ScPt2Ga (Cmcm)

This crystal was derived from ScPt2Si (Cmcm) by replacing Si by Ge, then replacing Ge by Ga.

We optimised the atoms and lattice with plane-wave r2SCAN in our DFT code, keeping the symmetry. For comparison we relaxed it with the hybrid HSE06 (our DFT code), PBEsol (our DFT code) and the machine-learned potential MACE-MPA-0.

Computing times, on virtual CPUs of a shared AMD EPYC server
Method | k-points | One run
r2SCAN (our DFT code) | 11×11×5 | 79 s on 1 CPU
r2SCAN (VASP) | 11×11×5 | not given
PBEsol (our DFT code) | 11×11×5 | 49 s on 1 CPU
mBEEF (VASP) | 11×11×5 | not given
r2SCAN (our DFT code, second run) | 11×11×5 | 56 s on 1 CPU
HSE03 (our DFT code) | 9×9×4 | 55 s on 8 CPUs
HSE06 (our DFT code) | 9×9×4 | 45 s on 8 CPUs
MACE-MPA-0 | n/a | under 1 s on 1 CPU
One run is the wall time to compute the 8-atom cell from scratch, at fixed geometry with those k-points, plus any analysis of its bands, orbitals and charges, which differs between methods.

HSE06 tends to make a metal's bands too wide and its moments too large, so a GGA is often nearer to measurement. The density of states is a broadened average over interpolated bands, and can be 20% or more from the value at the Fermi level itself.

{"space_group": "Cmcm (No. 63)", "abc_angstrom": [3.444, 10.665, 7.211], "angles": [90, 90, 90], "sites": [["Ga", "4c", 0, 0.2442, 0.25], ["Sc", "4c", 0, 0.0336, 0.75], ["Pt", "8f", 0, 0.6271, 0.0475]]}

At 0 K, PBEsol finds no imaginary vibration at the zone centre.

Formation energy (eV/atom): r2SCAN gives −1.110, HSE06 gives −1.204, PBEsol gives −1.030, MACE-MPA-0 gives −1.036
Volume per atom (Å³): r2SCAN gives 16.55, HSE06 gives 16.54, PBEsol gives 16.24, MACE-MPA-0 gives 16.87
Bulk modulus (GPa): PBEsol gives 164, MACE-MPA-0 gives 142
Density of states at E_F (states/eV per atom): r2SCAN gives 0.43, HSE06 gives 0.33, PBEsol gives 0.45
Shear modulus (GPa): PBEsol gives 53, MACE-MPA-0 gives 52
Debye temperature from elasticity (K): PBEsol gives 268, MACE-MPA-0 gives 267
Highest phonon at Γ (cm⁻¹): PBEsol gives 270, MACE-MPA-0 gives 246

It has no band gap in r2SCAN. It has none in HSE03 or HSE06 either.